Mg2PbSiPAs3 (P1)

This crystal was derived from Mg2Sn2PAs3 (C2) by replacing 50% of the Sn by Pb in an ordered pattern, then replacing Sn by Si.

Our DFT code relaxed the cell in HSE06, with our DFT code's soft PAW datasets, plane waves to 420 eV, Gaussian smearing of 0.02 eV, and energies, forces and stresses corrected to twice the k-points along each axis by r2SCAN's change. A copy was also relaxed with r2SCAN (our DFT code) and the machine-learned potential PET-OMAD-S.

Computing times, on virtual CPUs of a shared AMD EPYC server
Method | k-points | One run
HSE06 (our DFT code) | 3×3×3 | 2 min on 1 CPU
r2SCAN (our DFT code) | 5×5×5 | 3 min on 1 CPU
r2SCAN+rVV10 (VASP) | 5×5×5 | not given
TASK (VASP) | 5×5×5 | not given
PET-OMAD-S | n/a | under 1 s on 1 CPU
One run is the wall time to compute the 8-atom cell from scratch, at fixed geometry with those k-points, plus any analysis of its bands, orbitals and charges, which differs between methods. Semilocal runs correct the energies, forces and stresses of HSE06 (our DFT code) for a coarse k-mesh, and a single run's time leaves them out.

Spin-orbit coupling is left out of the properties listed below, though the crystal holds Pb. The formation energy's elemental references include orthorhombic P. The HSE06 k-mesh is coarse, which can put its gap about 0.05 eV off.

The crystal is triclinic, P1 (No. 1), with a = 5.950 Å, b = 5.988 Å, c = 7.076 Å, α = 114.8°, β = 114.4°, γ = 90.2°. Its sites are Mg (0.863, 0.120, 0.239), (0.137, 0.877, 0.756); P (0.514, 0.251, 0.978); As (0.962, 0.715, 0.977), (0.752, 0.031, 0.524), (0.272, 0.474, 0.523); Pb (0.379, 0.615, 0.250); Si (0.622, 0.363, 0.754).

Band gap (eV): HSE06 gives 1.32, r2SCAN gives 0.88
Formation energy (eV/atom): HSE06 gives −0.320, r2SCAN gives −0.352, PET-OMAD-S gives −0.188
Volume per atom (Å³): HSE06 gives 25.45, r2SCAN gives 25.51, PET-OMAD-S gives 25.36
Bulk modulus (GPa): PET-OMAD-S gives 53
Harmonic-mean electron mass (m_e): r2SCAN gives 0.337
Harmonic-mean hole mass (m_e): r2SCAN gives 0.25

In HSE06 the gap is indirect.

At 0 K, HSE06 finds no imaginary vibration at the zone centre.